Relaxed structures from a DFT study of 2H-MoSe2 (P63/mmc) with Re on 2% of the Mo sites (3.2×10²⁰ cm⁻³); bulk layered crystal, periodic array of neutral dopants, at the undoped r2SCAN+rVV10 lattice

They can include metastable forms, forms that only their symmetry keeps from distorting, and reference structures, such as a clean host or a free molecule. Many lattices were held, and may come from another functional.

A doped cell at another concentration (23 Mo, 1 Re and 48 Se atoms), relaxed in r2SCAN+rVV10 on the undoped crystal's lattice:
72
Lattice="9.916 -5.725 0 0 -11.45 0 0 0 -13.0926" pbc="T T T"
Se 8.278 -16.213 -11.47
Se 6.608 -13.355 -11.485
Se 1.642 -10.488 -11.47
Se 4.957 -10.494 -11.482
Se 8.266 -10.5 -11.482
Se 0.002 -7.648 -11.469
Se 3.312 -7.63 -11.485
Se 6.616 -7.632 -11.482
Se 1.655 -4.775 -11.482
Se 4.964 -4.769 -11.482
Se 0.002 -1.915 -11.486
Se 3.304 -1.907 -11.482
Mo 6.612 -15.258 -9.819
Mo 4.957 -12.403 -9.82
Mo 8.257 -12.408 -9.819
Re 0.003 -9.542 -9.82
Mo 3.307 -9.533 -9.82
Mo 6.613 -9.542 -9.82
Mo 1.662 -6.683 -9.819
Mo 4.963 -6.678 -9.82
Mo 8.273 -6.683 -9.821
Mo 0.002 -3.82 -9.82
Mo 3.308 -3.817 -9.82
Mo 1.648 -0.958 -9.82
Se 8.278 -16.214 -8.17
Se 6.607 -13.356 -8.154
Se 1.642 -10.488 -8.169
Se 4.957 -10.494 -8.158
Se 8.266 -10.5 -8.157
Se 0.002 -7.648 -8.17
Se 3.313 -7.63 -8.154
Se 6.617 -7.631 -8.158
Se 1.655 -4.775 -8.157
Se 4.963 -4.769 -8.157
Se 0.002 -1.914 -8.154
Se 3.304 -1.907 -8.158
Se 9.914 -15.267 -4.935
Se 4.957 -12.405 -4.934
Se 8.262 -12.405 -4.935
Se 3.303 -9.542 -4.935
Se 6.609 -9.542 -4.934
Se 9.914 -9.542 -4.934
Se 1.651 -6.68 -4.935
Se 4.956 -6.679 -4.934
Se 8.262 -6.679 -4.935
Se 3.304 -3.817 -4.934
Se 6.61 -3.817 -4.935
Se 1.651 -0.954 -4.935
Mo 6.61 -13.359 -3.273
Mo 9.915 -13.36 -3.273
Mo 1.65 -10.496 -3.273
Mo 4.956 -10.496 -3.273
Mo 8.262 -10.496 -3.273
Mo 3.303 -7.634 -3.273
Mo 6.609 -7.633 -3.273
Mo 9.914 -7.633 -3.273
Mo 1.651 -4.771 -3.273
Mo 4.957 -4.771 -3.273
Mo 8.263 -4.771 -3.273
Mo 3.304 -1.908 -3.273
Se 9.915 -15.267 -1.611
Se 4.956 -12.404 -1.612
Se 8.263 -12.405 -1.611
Se 3.303 -9.542 -1.612
Se 6.609 -9.542 -1.612
Se 9.914 -9.542 -1.612
Se 1.651 -6.68 -1.612
Se 4.956 -6.679 -1.612
Se 8.262 -6.679 -1.612
Se 3.304 -3.817 -1.612
Se 6.61 -3.817 -1.611
Se 1.651 -0.954 -1.612

A doped cell (49 Mo, 1 Re and 100 Se atoms, net moment 0.1 μB), relaxed in r2SCAN+rVV10 on the undoped crystal's lattice:
150
Lattice="0 0 -13.0926 8.2634 -14.3126 0 -16.5267 0 0" pbc="T T T"
Se -6.625 -13.35 -11.471
Se -3.31 -13.357 -11.481
Se 0 -13.355 -11.478
Se 3.31 -13.357 -11.481
Se 6.625 -13.35 -11.471
Se -8.263 -10.512 -11.471
Se -4.954 -10.493 -11.486
Se -1.652 -10.494 -11.482
Se 1.652 -10.494 -11.482
Se 4.954 -10.493 -11.486
Se -9.915 -7.638 -11.481
Se -6.612 -7.638 -11.481
Se -3.303 -7.633 -11.482
Se 0 -7.633 -11.482
Se 3.303 -7.633 -11.482
Se -11.571 -4.772 -11.478
Se -8.263 -4.772 -11.48
Se -4.955 -4.772 -11.478
Se -1.652 -4.773 -11.482
Se 1.652 -4.773 -11.482
Se -13.225 -1.905 -11.481
Se -9.917 -1.908 -11.48
Se -6.61 -1.908 -11.48
Se -3.302 -1.905 -11.481
Se 0 -1.914 -11.486
Re -8.263 -12.404 -9.819
Mo -4.962 -12.397 -9.819
Mo -1.658 -12.401 -9.819
Mo 1.658 -12.401 -9.819
Mo 4.962 -12.397 -9.819
Mo -9.921 -9.549 -9.819
Mo -6.606 -9.549 -9.819
Mo -3.305 -9.541 -9.819
Mo 0 -9.54 -9.819
Mo 3.305 -9.541 -9.819
Mo -11.569 -6.686 -9.819
Mo -8.263 -6.684 -9.819
Mo -4.958 -6.686 -9.819
Mo -1.651 -6.68 -9.819
Mo 1.651 -6.68 -9.819
Mo -13.227 -3.813 -9.819
Mo -9.917 -3.817 -9.819
Mo -6.61 -3.817 -9.819
Mo -3.3 -3.813 -9.819
Mo 0 -3.817 -9.819
Mo -14.882 -0.955 -9.819
Mo -11.572 -0.952 -9.819
Mo -8.263 -0.953 -9.819
Mo -4.954 -0.952 -9.819
Mo -1.644 -0.955 -9.819
Se -6.625 -13.35 -8.168
Se -3.31 -13.357 -8.158
Se 0 -13.355 -8.161
Se 3.31 -13.357 -8.158
Se 6.625 -13.35 -8.168
Se -8.263 -10.512 -8.168
Se -4.954 -10.493 -8.153
Se -1.652 -10.494 -8.157
Se 1.652 -10.494 -8.157
Se 4.954 -10.493 -8.153
Se -9.915 -7.638 -8.158
Se -6.612 -7.638 -8.158
Se -3.303 -7.633 -8.157
Se 0 -7.633 -8.157
Se 3.303 -7.633 -8.157
Se -11.571 -4.772 -8.161
Se -8.263 -4.772 -8.159
Se -4.955 -4.772 -8.161
Se -1.652 -4.773 -8.157
Se 1.652 -4.773 -8.157
Se -13.225 -1.905 -8.158
Se -9.917 -1.908 -8.159
Se -6.61 -1.908 -8.159
Se -3.302 -1.905 -8.158
Se 0 -1.914 -8.153
Se -8.263 -12.404 -4.935
Se -4.958 -12.405 -4.934
Se -1.653 -12.405 -4.934
Se 1.653 -12.405 -4.934
Se 4.958 -12.405 -4.934
Se -9.915 -9.542 -4.934
Se -6.611 -9.542 -4.934
Se -3.305 -9.542 -4.934
Se 0 -9.542 -4.934
Se 3.305 -9.542 -4.934
Se -11.568 -6.679 -4.934
Se -8.263 -6.679 -4.934
Se -4.958 -6.679 -4.934
Se -1.653 -6.679 -4.934
Se 1.653 -6.679 -4.934
Se -13.221 -3.817 -4.934
Se -9.916 -3.817 -4.935
Se -6.611 -3.817 -4.935
Se -3.306 -3.817 -4.934
Se 0 -3.817 -4.934
Se -14.874 -0.954 -4.934
Se -11.568 -0.954 -4.934
Se -8.263 -0.955 -4.935
Se -4.958 -0.954 -4.934
Se -1.653 -0.954 -4.934
Mo -6.612 -13.358 -3.273
Mo -3.305 -13.359 -3.273
Mo 0 -13.359 -3.273
Mo 3.305 -13.359 -3.273
Mo 6.612 -13.358 -3.273
Mo -8.263 -10.497 -3.273
Mo -4.959 -10.496 -3.273
Mo -1.652 -10.496 -3.273
Mo 1.652 -10.496 -3.273
Mo 4.959 -10.496 -3.273
Mo -9.916 -7.633 -3.273
Mo -6.611 -7.633 -3.273
Mo -3.305 -7.633 -3.273
Mo 0 -7.633 -3.273
Mo 3.305 -7.633 -3.273
Mo -11.568 -4.771 -3.273
Mo -8.263 -4.77 -3.273
Mo -4.959 -4.771 -3.273
Mo -1.653 -4.771 -3.273
Mo 1.653 -4.771 -3.273
Mo -13.221 -1.908 -3.273
Mo -9.916 -1.909 -3.273
Mo -6.611 -1.909 -3.273
Mo -3.306 -1.908 -3.273
Mo 0 -1.908 -3.273
Se -8.263 -12.404 -1.611
Se -4.958 -12.405 -1.612
Se -1.653 -12.405 -1.613
Se 1.653 -12.405 -1.613
Se 4.958 -12.405 -1.612
Se -9.915 -9.542 -1.612
Se -6.611 -9.542 -1.612
Se -3.305 -9.542 -1.613
Se 0 -9.542 -1.612
Se 3.305 -9.542 -1.613
Se -11.568 -6.679 -1.613
Se -8.263 -6.679 -1.612
Se -4.958 -6.679 -1.613
Se -1.653 -6.679 -1.612
Se 1.653 -6.679 -1.612
Se -13.221 -3.817 -1.613
Se -9.916 -3.817 -1.612
Se -6.611 -3.817 -1.612
Se -3.306 -3.817 -1.613
Se 0 -3.817 -1.613
Se -14.874 -0.954 -1.612
Se -11.568 -0.954 -1.612
Se -8.263 -0.955 -1.612
Se -4.958 -0.954 -1.612
Se -1.653 -0.954 -1.612
